Relaxed structures: Zr2RuPt3Si4

In Zr2RuPt3Si4, one Zr atom in 8 was replaced by Sc, Nb or Ta. All runs used one cell of 40 atoms, in which the atoms and the lattice relaxed.

Zr2RuPt3Si4 (P-4m2), relaxed in HSE06:
{"group": "P-4m2", "cell": {"a": 3.897, "c": 10.424}, "sites": [["Pt", "1b", 0.5, 0.5, 0], ["Pt", "2g", 0, 0.5, 0.3614], ["Ru", "1a", 0, 0, 0], ["Si", "1c", 0.5, 0.5, 0.5], ["Si", "1d", 0, 0, 0.5], ["Si", "2g", 0, 0.5, 0.1348], ["Zr", "2g", 0, 0.5, 0.778]]}

Sc substituting for Zr in Zr2RuPt3Si4 (P-4m2), 1 in 8, relaxed in r2SCAN:
40
Lattice="0 7.8531 0 7.8571 0 0 3.9285 -3.9266 -10.3676" pbc="T T T"
Pt 5.896 -1.963 -10.361
Pt 9.818 -1.963 -10.361
Si 5.889 0 -8.965
Si 9.825 0 -8.965
Si 5.889 3.926 -8.965
Si 9.825 3.926 -8.965
Zr 7.857 1.963 -8.062
Sc 3.929 -1.963 -8.016
Zr 7.857 -1.963 -8.04
Zr 3.929 1.963 -8.048
Pt 5.902 0.008 -6.605
Pt 9.812 0.008 -6.605
Pt 5.902 3.918 -6.605
Pt 9.812 3.918 -6.605
Si 5.9 -1.963 -5.191
Si 9.814 -1.963 -5.191
Si 3.929 0.006 -5.193
Si 7.857 -0.006 -5.175
Si 1.97 1.963 -5.173
Si 5.887 1.963 -5.173
Si 3.929 3.92 -5.193
Si 7.857 3.933 -5.175
Pt 3.929 1.963 -3.756
Pt 7.857 1.963 -3.759
Pt 3.929 5.89 -3.775
Pt 7.857 5.89 -3.753
Zr 1.968 0 -2.328
Zr 5.889 0 -2.328
Zr 1.968 3.927 -2.328
Zr 5.889 3.927 -2.328
Si 3.929 1.963 -1.399
Si 7.857 1.963 -1.395
Si 3.929 5.89 -1.41
Si 7.857 5.89 -1.397
Ru 3.929 -0.001 -0.004
Ru 3.929 3.927 -0.004
Ru 7.857 3.934 -0.005
Pt 1.969 5.89 -0.004
Pt 5.889 5.89 -0.004
Ru 7.857 7.846 -0.005

Sc substituting for Zr in Zr2RuPt3Si4 (P-4m2), 1 in 8, relaxed in PBEsol:
40
Lattice="0 7.8051 0 7.8083 0 0 3.9041 -3.9026 -10.3609" pbc="T T T"
Pt 5.859 -1.951 -10.356
Pt 9.757 -1.951 -10.356
Si 5.853 0 -8.959
Si 9.764 0 -8.959
Si 5.853 3.903 -8.959
Si 9.764 3.903 -8.959
Zr 7.808 1.951 -8.05
Sc 3.904 -1.951 -8.014
Zr 7.808 -1.951 -8.028
Zr 3.904 1.951 -8.035
Pt 5.865 0.008 -6.611
Pt 9.752 0.008 -6.611
Pt 5.865 3.895 -6.611
Pt 9.752 3.895 -6.611
Si 5.866 -1.951 -5.186
Si 9.751 -1.951 -5.186
Si 3.904 0.009 -5.188
Si 7.808 -0.006 -5.17
Si 1.958 1.951 -5.17
Si 5.85 1.951 -5.17
Si 3.904 3.894 -5.188
Si 7.808 3.909 -5.17
Pt 3.904 5.854 -3.765
Pt 3.904 1.951 -3.741
Pt 7.808 1.951 -3.747
Pt 7.808 5.854 -3.738
Zr 1.955 0 -2.334
Zr 5.854 0 -2.334
Zr 1.955 3.902 -2.334
Zr 5.854 3.902 -2.334
Si 3.904 1.951 -1.398
Si 7.808 1.951 -1.395
Si 3.904 5.854 -1.411
Si 7.808 5.854 -1.396
Ru 3.904 -0.001 -0.004
Ru 3.904 3.903 -0.004
Ru 7.808 3.909 -0.004
Pt 1.956 5.854 -0.004
Pt 5.852 5.854 -0.004
Ru 7.808 7.798 -0.004

Sc substituting for Zr in Zr2RuPt3Si4 (P-4m2), 1 in 8, relaxed in HSE06:
40
Lattice="0 7.8246 0 7.8307 0 0 3.9154 -3.9123 -10.3389" pbc="T T T"
Pt 5.877 -1.956 -10.334
Pt 9.784 -1.956 -10.334
Si 5.87 0.001 -8.949
Si 9.792 0.001 -8.949
Si 5.87 3.911 -8.949
Si 9.792 3.911 -8.949
Sc 3.915 -1.956 -7.999
Zr 7.831 -1.956 -8.012
Zr 3.915 1.956 -8.02
Zr 7.831 1.956 -8.036
Pt 5.882 0.008 -6.59
Pt 9.779 0.008 -6.59
Pt 5.882 3.904 -6.59
Pt 9.779 3.904 -6.59
Si 5.882 -1.956 -5.174
Si 9.779 -1.956 -5.174
Si 3.915 0.009 -5.177
Si 7.831 -0.01 -5.16
Si 1.966 1.956 -5.157
Si 5.864 1.956 -5.157
Si 3.915 3.904 -5.177
Si 7.831 3.922 -5.16
Pt 3.915 5.868 -3.761
Pt 3.915 1.956 -3.74
Pt 7.831 1.956 -3.748
Pt 7.831 5.868 -3.736
Zr 1.961 0.001 -2.327
Zr 5.87 0.001 -2.327
Zr 1.961 3.911 -2.327
Zr 5.87 3.911 -2.327
Si 3.915 1.956 -1.387
Si 7.831 1.956 -1.383
Si 3.915 5.868 -1.398
Si 7.831 5.868 -1.385
Ru 3.915 -0.001 -0.004
Ru 3.915 3.913 -0.004
Ru 7.831 3.92 -0.005
Pt 1.962 5.868 -0.005
Pt 5.869 5.868 -0.005
Ru 7.831 7.817 -0.005

Nb substituting for Zr in Zr2RuPt3Si4 (P-4m2), 1 in 8, relaxed in r2SCAN:
40
Lattice="0 7.7812 0 7.7796 0 0 3.8898 -3.8906 -10.5105" pbc="T T T"
Ru 7.78 0 -10.485
Pt 5.826 1.945 -10.487
Pt 9.733 1.945 -10.487
Ru 7.78 3.891 -10.485
Si 5.819 -0.019 -9.076
Si 9.74 -0.019 -9.076
Si 5.819 3.91 -9.076
Si 9.74 3.91 -9.076
Nb 3.89 -1.945 -8.31
Zr 7.78 -1.945 -8.177
Zr 3.89 1.945 -8.168
Zr 7.78 1.945 -8.177
Pt 5.808 -0.025 -6.716
Pt 9.752 -0.025 -6.716
Pt 5.808 3.915 -6.716
Pt 9.752 3.915 -6.716
Si 7.78 -0.015 -5.284
Si 1.961 1.945 -5.281
Si 5.819 1.945 -5.281
Si 7.78 3.905 -5.284
Si 3.89 -0.008 -5.231
Si 3.89 3.898 -5.231
Si 1.955 5.836 -5.236
Si 5.825 5.836 -5.236
Pt 3.89 1.945 -3.786
Pt 7.78 1.945 -3.84
Pt 3.89 5.836 -3.766
Pt 7.78 5.836 -3.794
Zr 1.947 -0.01 -2.317
Zr 5.832 -0.01 -2.317
Zr 1.947 3.901 -2.317
Zr 5.832 3.901 -2.317
Si 7.78 1.945 -1.467
Si 3.89 1.945 -1.421
Si 3.89 5.836 -1.399
Si 7.78 5.836 -1.425
Ru 0 0.018 -0.001
Pt 1.936 1.945 -0.018
Pt 5.843 1.945 -0.018
Ru 0 3.873 -0.001

Nb substituting for Zr in Zr2RuPt3Si4 (P-4m2), 1 in 8, relaxed in PBEsol:
40
Lattice="0 7.7381 0 7.7361 0 0 3.868 -3.869 -10.4908" pbc="T T T"
Ru 7.736 0 -10.466
Pt 5.794 1.935 -10.469
Pt 9.678 1.935 -10.469
Ru 7.736 3.869 -10.466
Si 5.787 -0.018 -9.058
Si 9.685 -0.018 -9.058
Si 5.787 3.887 -9.058
Si 9.685 3.887 -9.058
Nb 3.868 -1.935 -8.283
Zr 7.736 -1.935 -8.157
Zr 7.736 1.935 -8.151
Zr 3.868 1.935 -8.148
Pt 5.774 -0.026 -6.712
Pt 9.698 -0.026 -6.712
Pt 5.774 3.895 -6.712
Pt 9.698 3.895 -6.712
Si 7.736 -0.013 -5.276
Si 1.949 1.935 -5.273
Si 5.787 1.935 -5.273
Si 7.736 3.882 -5.276
Si 3.868 -0.008 -5.221
Si 3.868 3.878 -5.221
Si 1.945 5.804 -5.225
Si 5.791 5.804 -5.225
Pt 3.868 1.935 -3.772
Pt 7.736 1.935 -3.823
Pt 7.736 5.804 -3.78
Pt 3.868 5.804 -3.75
Zr 1.936 -0.007 -2.318
Zr 5.8 -0.007 -2.318
Zr 1.936 3.876 -2.318
Zr 5.8 3.876 -2.318
Si 7.736 1.935 -1.463
Si 3.868 1.935 -1.419
Si 3.868 5.804 -1.398
Si 7.736 5.804 -1.425
Ru 7.736 0.016 -0.003
Pt 1.925 1.935 -0.016
Pt 5.811 1.935 -0.016
Ru 7.736 3.853 -0.003

Nb substituting for Zr in Zr2RuPt3Si4 (P-4m2), 1 in 8, relaxed in HSE06:
40
Lattice="0 7.7447 0 7.7413 0 0 3.8706 -3.8724 -10.505" pbc="T T T"
Ru 7.741 0 -10.479
Pt 5.798 1.936 -10.481
Pt 9.684 1.936 -10.481
Ru 7.741 3.872 -10.479
Si 5.791 -0.019 -9.079
Si 9.692 -0.019 -9.079
Si 5.791 3.891 -9.079
Si 9.692 3.891 -9.079
Nb 3.871 -1.936 -8.305
Zr 7.741 -1.936 -8.175
Zr 3.871 1.936 -8.169
Zr 7.741 1.936 -8.175
Pt 5.775 -0.028 -6.722
Pt 9.708 -0.028 -6.722
Pt 5.775 3.901 -6.722
Pt 9.708 3.901 -6.722
Si 7.741 -0.016 -5.285
Si 1.953 1.936 -5.282
Si 5.789 1.936 -5.282
Si 7.741 3.888 -5.285
Si 3.871 -0.007 -5.225
Si 3.871 3.879 -5.225
Si 1.945 5.809 -5.231
Si 5.796 5.809 -5.231
Pt 3.871 1.936 -3.774
Pt 7.741 1.936 -3.834
Pt 3.871 5.809 -3.756
Pt 7.741 5.809 -3.783
Zr 1.938 -0.009 -2.313
Zr 5.804 -0.009 -2.313
Zr 1.938 3.882 -2.313
Zr 5.804 3.882 -2.313
Si 7.741 1.936 -1.459
Si 3.871 1.936 -1.41
Si 3.871 5.809 -1.391
Si 7.741 5.809 -1.415
Ru 0 0.019 0
Pt 1.926 1.936 -0.016
Pt 5.815 1.936 -0.016
Ru 0 3.854 0

Ta substituting for Zr in Zr2RuPt3Si4 (P-4m2), 1 in 8, relaxed in r2SCAN:
40
Lattice="0 7.7685 0 7.7733 0 0 3.8867 -3.8842 -10.5287" pbc="T T T"
Ru 3.887 -3.863 -10.52
Ru 3.887 -0.021 -10.52
Ru 7.773 -0.001 -10.5
Pt 5.82 1.942 -10.506
Pt 9.727 1.942 -10.506
Ru 7.773 3.885 -10.5
Si 5.816 -0.018 -9.088
Si 9.73 -0.018 -9.088
Si 5.816 3.902 -9.088
Si 9.73 3.902 -9.088
Ta 3.887 -1.942 -8.364
Zr 7.773 -1.942 -8.192
Zr 3.887 1.942 -8.183
Zr 7.773 1.942 -8.192
Pt 5.794 -0.035 -6.731
Pt 9.753 -0.035 -6.731
Pt 5.794 3.919 -6.731
Pt 9.753 3.919 -6.731
Si 7.773 -0.016 -5.3
Si 1.959 1.942 -5.296
Si 5.814 1.942 -5.296
Si 7.773 3.9 -5.3
Si 3.887 -0.01 -5.234
Si 3.887 3.894 -5.234
Si 1.954 5.826 -5.235
Si 5.819 5.826 -5.235
Pt 7.773 1.942 -3.851
Pt 3.887 1.942 -3.794
Pt 3.887 5.826 -3.767
Pt 7.773 5.826 -3.798
Zr 1.945 -0.008 -2.316
Zr 5.829 -0.008 -2.316
Zr 1.945 3.892 -2.316
Zr 5.829 3.892 -2.316
Si 7.773 1.942 -1.475
Si 3.887 1.942 -1.427
Si 3.887 5.826 -1.399
Si 7.773 5.826 -1.429
Pt 1.936 1.942 -0.018
Pt 5.838 1.942 -0.018

Ta substituting for Zr in Zr2RuPt3Si4 (P-4m2), 1 in 8, relaxed in PBEsol:
40
Lattice="0 7.7265 0 7.7309 0 0 3.8654 -3.8632 -10.5083" pbc="T T T"
Ru 3.865 -3.844 -10.501
Ru 3.865 -0.019 -10.501
Ru 7.731 -0.001 -10.482
Pt 5.789 1.932 -10.487
Pt 9.673 1.932 -10.487
Ru 7.731 3.864 -10.482
Si 5.786 -0.016 -9.071
Si 9.675 -0.016 -9.071
Si 5.786 3.879 -9.071
Si 9.675 3.879 -9.071
Ta 3.865 -1.932 -8.331
Zr 7.731 -1.932 -8.173
Zr 3.865 1.932 -8.163
Zr 7.731 1.932 -8.165
Pt 5.761 -0.037 -6.727
Pt 9.701 -0.037 -6.727
Pt 5.761 3.9 -6.727
Pt 9.701 3.9 -6.727
Si 7.731 -0.015 -5.292
Si 1.948 1.932 -5.289
Si 5.783 1.932 -5.289
Si 7.731 3.878 -5.292
Si 3.865 -0.01 -5.223
Si 3.865 3.873 -5.223
Si 1.944 5.795 -5.223
Si 5.787 5.795 -5.223
Pt 3.865 1.932 -3.779
Pt 7.731 1.932 -3.833
Pt 3.865 5.795 -3.75
Pt 7.731 5.795 -3.783
Zr 1.933 -0.006 -2.317
Zr 5.797 -0.006 -2.317
Zr 1.933 3.869 -2.317
Zr 5.797 3.869 -2.317
Si 7.731 1.932 -1.471
Si 3.865 1.932 -1.426
Si 3.865 5.795 -1.398
Si 7.731 5.795 -1.427
Pt 1.925 1.932 -0.015
Pt 5.806 1.932 -0.015

Ta substituting for Zr in Zr2RuPt3Si4 (P-4m2), 1 in 8, relaxed in HSE06:
40
Lattice="0 7.7332 0 7.738 0 0 3.869 -3.8666 -10.5208" pbc="T T T"
Ru 3.869 -3.846 -10.512
Ru 3.869 -0.021 -10.512
Ru 7.738 0 -10.493
Pt 5.794 1.933 -10.499
Pt 9.682 1.933 -10.499
Ru 7.738 3.867 -10.493
Si 5.792 -0.016 -9.091
Si 9.684 -0.016 -9.091
Si 5.792 3.883 -9.091
Si 9.684 3.883 -9.091
Ta 3.869 -1.933 -8.346
Zr 7.738 -1.933 -8.19
Zr 3.869 1.933 -8.182
Zr 7.738 1.933 -8.186
Pt 5.765 -0.037 -6.735
Pt 9.711 -0.037 -6.735
Pt 5.765 3.903 -6.735
Pt 9.711 3.903 -6.735
Si 7.738 -0.016 -5.298
Si 1.951 1.933 -5.295
Si 5.787 1.933 -5.295
Si 7.738 3.883 -5.298
Si 3.869 -0.009 -5.23
Si 3.869 3.876 -5.23
Si 1.945 5.8 -5.23
Si 5.793 5.8 -5.23
Pt 3.869 1.933 -3.782
Pt 7.738 1.933 -3.84
Pt 3.869 5.8 -3.757
Pt 7.738 5.8 -3.787
Zr 1.936 -0.007 -2.312
Zr 5.802 -0.007 -2.312
Zr 1.936 3.873 -2.312
Zr 5.802 3.873 -2.312
Si 7.738 1.933 -1.465
Si 3.869 1.933 -1.416
Si 3.869 5.8 -1.392
Si 7.738 5.8 -1.419
Pt 1.926 1.933 -0.015
Pt 5.812 1.933 -0.015
